Relaxed structures: TiNbRu4Al2

Films of TiNbRu4Al2 with (11-20) faces were cut to different thicknesses. Each has the bulk's composition, and bare surfaces. Indices refer to the conventional cell of the ordered crystal (R-3m). On the cubic axes of the simpler crystal in which Ti and Nb aren't told apart, (11-20) is of the type {110}. The in-plane lattice was held at the bulk's, and all atoms relaxed.

The (11-20) surface of TiNbRu4Al2 (R-3m), 4.3 Å film, relaxed in PBEsol:
16
Lattice="7.4406 0.0001 0 -2.4812 7.0162 0 0 0 15.1484" pbc="T T F"
Al 1.241 1.753 6.447
Al 3.718 5.263 6.447
Nb -1.241 3.508 6.55
Ti 3.72 0 6.592
Ru 6.249 0.843 6.591
Ru 3.66 2.675 6.604
Ru 1.299 4.341 6.604
Ru -1.289 6.173 6.591
Ru 2.54 0.833 8.544
Ru 2.42 6.183 8.544
Nb 0 0 8.598
Ru -0.049 2.665 8.558
Ti 2.48 3.508 8.557
Ru 5.008 4.351 8.558
Al 4.959 1.755 8.701
Al 0.001 5.261 8.701

The (11-20) surface of TiNbRu4Al2 (R-3m), 6.4 Å film, relaxed in PBEsol:
24
Lattice="7.4406 0.0001 0 -2.4812 7.0162 0 0 0 17.2968" pbc="T T F"
Al 1.253 1.749 6.4
Al 3.706 5.267 6.4
Nb -1.241 3.508 6.525
Ti 3.72 0 6.623
Ru 6.236 0.872 6.586
Ru 3.692 2.677 6.613
Ru 1.267 4.339 6.613
Ru -1.276 6.144 6.586
Nb 0 0 8.648
Ru 2.498 0.876 8.648
Al 4.954 1.748 8.648
Ru -0.011 2.649 8.648
Ti 2.48 3.508 8.648
Ru 4.97 4.367 8.648
Al 0.005 5.268 8.648
Ru 2.462 6.14 8.648
Ti 3.72 0 10.673
Ru 6.236 0.872 10.711
Ru 3.692 2.677 10.683
Ru 1.267 4.339 10.683
Ru -1.276 6.144 10.711
Nb -1.241 3.508 10.772
Al 1.253 1.749 10.897
Al 3.706 5.267 10.897

The (11-20) surface of TiNbRu4Al2 (R-3m), 8.6 Å film, relaxed in PBEsol:
32
Lattice="7.4406 0.0001 0 -2.4812 7.0162 0 0 0 19.4452" pbc="T T F"
Al 1.25 1.744 6.435
Al 3.709 5.272 6.435
Nb -1.241 3.508 6.512
Ti 3.72 0 6.615
Ru 6.237 0.869 6.581
Ru 3.676 2.685 6.615
Ru 1.284 4.331 6.615
Ru -1.277 6.148 6.581
Nb 0 0 8.629
Ru 2.492 0.876 8.649
Al 4.945 1.744 8.647
Ru -0.01 2.646 8.632
Ti 2.48 3.508 8.65
Ru 4.969 4.371 8.632
Al 0.014 5.272 8.647
Ru 2.468 6.141 8.649
Ti 3.72 0 10.795
Ru 6.21 0.862 10.813
Al 1.255 1.764 10.799
Ru 3.708 2.633 10.796
Nb -1.241 3.508 10.816
Ru 1.251 4.384 10.796
Al 3.705 5.252 10.799
Ru -1.25 6.154 10.813
Ru 2.524 0.823 12.83
Ti 2.48 3.508 12.83
Ru 2.435 6.193 12.83
Nb 0 0 12.933
Ru -0.037 2.64 12.864
Ru 4.996 4.377 12.864
Al 4.95 1.764 13.01
Al 0.01 5.252 13.01

The (11-20) surface of TiNbRu4Al2 (R-3m), 10.7 Å film, relaxed in PBEsol:
40
Lattice="7.4406 0.0001 0 -2.4812 7.0162 0 0 0 21.5936" pbc="T T F"
Al 1.252 1.742 6.434
Al 3.708 5.274 6.434
Nb -1.241 3.508 6.528
Ti 3.72 0 6.635
Ru 6.238 0.871 6.572
Ru 3.674 2.686 6.611
Ru 1.285 4.33 6.611
Ru -1.279 6.145 6.572
Nb 0 0 8.62
Ru -0.007 2.644 8.635
Ti 2.48 3.508 8.65
Ru 4.966 4.372 8.635
Ru 2.492 0.876 8.654
Al 4.943 1.744 8.66
Al 0.016 5.272 8.66
Ru 2.467 6.14 8.654
Ti 3.72 0 10.797
Ru 6.202 0.871 10.797
Al 1.263 1.765 10.797
Ru 3.717 2.63 10.797
Nb -1.241 3.508 10.797
Ru 1.242 4.386 10.797
Al 3.697 5.251 10.797
Ru -1.242 6.145 10.797
Ru 2.492 0.876 12.94
Al 4.943 1.744 12.934
Ti 2.48 3.508 12.944
Al 0.016 5.272 12.934
Ru 2.467 6.14 12.94
Nb 0 0 12.973
Ru -0.007 2.644 12.959
Ru 4.966 4.372 12.959
Ti 3.72 0 14.959
Ru 6.238 0.871 15.021
Ru 3.674 2.686 14.983
Ru 1.285 4.33 14.983
Ru -1.279 6.145 15.021
Nb -1.241 3.508 15.066
Al 1.252 1.742 15.159
Al 3.708 5.274 15.159
